Relaxed structures: V5MoSi2

In V5MoSi2, every V atom was replaced by Ti, Ta or W. Each began in the structure of V5MoSi2, and the atoms and the lattice relaxed within its symmetry.

V5MoSi2 (P-4m2), relaxed in r2SCAN+SOC:
{"group": "P-4m2", "cell": {"a": 4.704, "c": 4.728}, "sites": [["Mo", "1d", 0, 0, 0.5], ["Si", "2g", 0, 0.5, 0.7566], ["V", "1a", 0, 0, 0], ["V", "4k", 0.2529, 0.5, 0.2519]]}

Ti5MoSi2 (P-4m2), relaxed in r2SCAN+SOC:
{"group": "P-4m2", "cell": {"a": 4.949, "c": 4.961}, "sites": [["Mo", "1d", 0, 0, 0.5], ["Si", "2g", 0, 0.5, 0.7478], ["Ti", "1a", 0, 0, 0], ["Ti", "4k", 0.2488, 0.5, 0.2559]]}

Ta5MoSi2 (P-4m2), relaxed in r2SCAN:
{"group": "P-4m2", "cell": {"a": 5.07, "c": 5.039}, "sites": [["Mo", "1d", 0, 0, 0.5], ["Si", "2g", 0, 0.5, 0.7532], ["Ta", "1a", 0, 0, 0], ["Ta", "4k", 0.2504, 0.5, 0.2521]]}

Ta5MoSi2 (P-4m2), relaxed in r2SCAN+SOC:
{"group": "P-4m2", "cell": {"a": 5.071, "c": 5.035}, "sites": [["Mo", "1d", 0, 0, 0.5], ["Si", "2g", 0, 0.5, 0.7531], ["Ta", "1a", 0, 0, 0], ["Ta", "4k", 0.2506, 0.5, 0.252]]}

W5MoSi2 (P-4m2), relaxed in r2SCAN+SOC:
{"group": "P-4m2", "cell": {"a": 4.921, "c": 4.885}, "sites": [["Mo", "1d", 0, 0, 0.5], ["Si", "2g", 0, 0.5, 0.7479], ["W", "1a", 0, 0, 0], ["W", "4k", 0.25, 0.5, 0.2487]]}

W5MoSi2 (P-4m2), held on the lattice of V5MoSi2, relaxed in r2SCAN:
{"group": "P-4m2", "cell": {"a": 4.702, "c": 4.733}, "sites": [["Mo", "1d", 0, 0, 0.5], ["Si", "2g", 0, 0.5, 0.7486], ["W", "1a", 0, 0, 0], ["W", "4k", 0.25, 0.5, 0.2494]]}

W5MoSi2 (P-4m2), held on the lattice of V5MoSi2, relaxed in PBEsol:
{"group": "P-4m2", "cell": {"a": 4.671, "c": 4.714}, "sites": [["Mo", "1d", 0, 0, 0.5], ["Si", "2g", 0, 0.5, 0.7484], ["W", "1a", 0, 0, 0], ["W", "4k", 0.25, 0.5, 0.2495]]}

W5MoSi2 (P-4m2), held on the lattice of V5MoSi2, relaxed in r2SCAN+SOC:
{"group": "P-4m2", "cell": {"a": 4.705, "c": 4.726}, "sites": [["Mo", "1d", 0, 0, 0.5], ["Si", "2g", 0, 0.5, 0.7485], ["W", "1a", 0, 0, 0], ["W", "4k", 0.25, 0.5, 0.2493]]}
